Crystal record: HfPt3SSe7 (Pm)

This crystal was modelled from SnPt3SSe7 (Pm; itself made from PtSe2 by substitution) by replacing Sn by Hf.

Structure relaxed by PBE+D3(BJ) in a DFT program. Relaxed separately: r2SCAN+D3(BJ)-ATM.

Computing times, on virtual CPUs of a shared Intel Xeon (Granite Rapids) server
Method | k-points | One run
PBE+D3(BJ) | 5×9×3 | 2.5 min on 2 CPUs
r2SCAN+D3(BJ)-ATM | 5×9×3 | 2.8 min on 2 CPUs
One run is the wall time to compute the 12-atom cell from scratch, at fixed geometry with those k-points, plus any analysis of its bands, orbitals and charges, which differs between methods.

The density of states is a broadened average over interpolated bands, and can be 20% or more from the value at the Fermi level itself. Spin-orbit coupling is left out of the properties listed below, though the crystal holds Pt. The formation energy's elemental references include the S8 molecule.

The crystal is monoclinic, Pm (No. 6), with a = 6.273 Å, b = 3.707 Å, c = 10.934 Å, β = 91.3°. Its sites are S 1b (0.678, 1/2, 0.1132); Se 1a (0.139, 0, 0.6158), 1b (0.338, 1/2, 0.8851), 1a (0.185, 0, 0.1283), 1b (0.306, 1/2, 0.3710), 1b (0.660, 1/2, 0.6555), 1a (0.850, 0, 0.8815), 1a (0.827, 0, 0.3449); Hf 1a (0.530, 0, 0.5020); Pt 1b (0.009, 1/2, 0.0074), 1b (0.963, 1/2, 0.4921), 1a (0.516, 0, 0.0031).

Property | Method and value
Band gap (eV) | PBE+D3(BJ) gives 0.00, r2SCAN+D3(BJ)-ATM gives 0.43
Formation energy (eV/atom) | PBE+D3(BJ) gives −0.574, r2SCAN+D3(BJ)-ATM gives −0.694
Volume per atom (Å³) | PBE+D3(BJ) gives 21.18, r2SCAN+D3(BJ)-ATM gives 22.68
Density of states within 0.4 eV of E_F (states/eV per atom) | PBE+D3(BJ) gives 0.18

It has no band gap in PBE+D3(BJ), and the states at the Fermi level are mainly Se p and Pt d. The tight-binding model GFN1-xTB has no result, as its relaxation didn't settle in 90 steps.